Trigonal Sc3Al2InN6 from first principles

Sc3Al2InN6 was derived from GaAlN2 (P3m1) by replacing 33.3% of the Al by In in an ordered pattern, then replacing Ga by Sc.

How was it computed?
We optimised the atoms and lattice with plane-wave PBEsol in VASP, keeping the symmetry. We then ran the hybrid r2SCANh (VASP) on the result. For comparison we relaxed it with the machine-learned potential PET-OMat-S.

Computing times, on virtual CPUs of a shared server
Method | k-points | One run
PBEsol (VASP) | 5×6×6 | 2.7 min on 1 CPU
r2SCANh (VASP) | 3×3×3 | 4.6 min on 4 CPUs
PET-OMat-S | n/a | under 1 s on 1 CPU
One run is the wall time to compute the 12-atom cell from scratch, at fixed geometry with those k-points, plus any analysis of its bands, orbitals and charges, which differs between methods.

The r2SCANh k-mesh misses a band edge, which was reached by a step of 0.18 eV along the PBEsol bands.

Where are the atoms?
The crystal is trigonal (P31m). Its primitive cell in POSCAR format:
Sc3Al2InN6
1.0
0 0 5.1559
0 5.8971 0
-5.1071 -2.9486 0
N In Al Sc
6 1 2 3
Direct
0.0996 0 0.6308
0.0996 0.3692 0.3692
0.0996 0.6308 0
0.5898 0 0
0.6331 0.3333 0.6667
0.6331 0.6667 0.3333
0.0177 0 0
0.9987 0.3333 0.6667
0.9987 0.6667 0.3333
0.5131 0 0.6584
0.5131 0.3416 0.3416
0.5131 0.6584 0

What is known of its stability?
At 0 K, PBEsol finds no imaginary vibration at the zone centre.

What does the calculation predict?
Property | Method and value
Band gap (eV) | PBEsol gives 2.12, r2SCANh gives 3.30
Formation energy (eV/atom) | PBEsol gives −1.360, PET-OMat-S gives −1.298
Volume per atom (Å³) | PBEsol gives 12.94, PET-OMat-S gives 13.33
Mean static permittivity | PBEsol gives 12.7
Bulk modulus (GPa) | PBEsol gives 151, PET-OMat-S gives 146
Harmonic-mean electron mass (m_e) | PBEsol gives 0.300

In PBEsol the gap is indirect; the valence edge is mainly N p; the conduction edge is mainly N s and In s.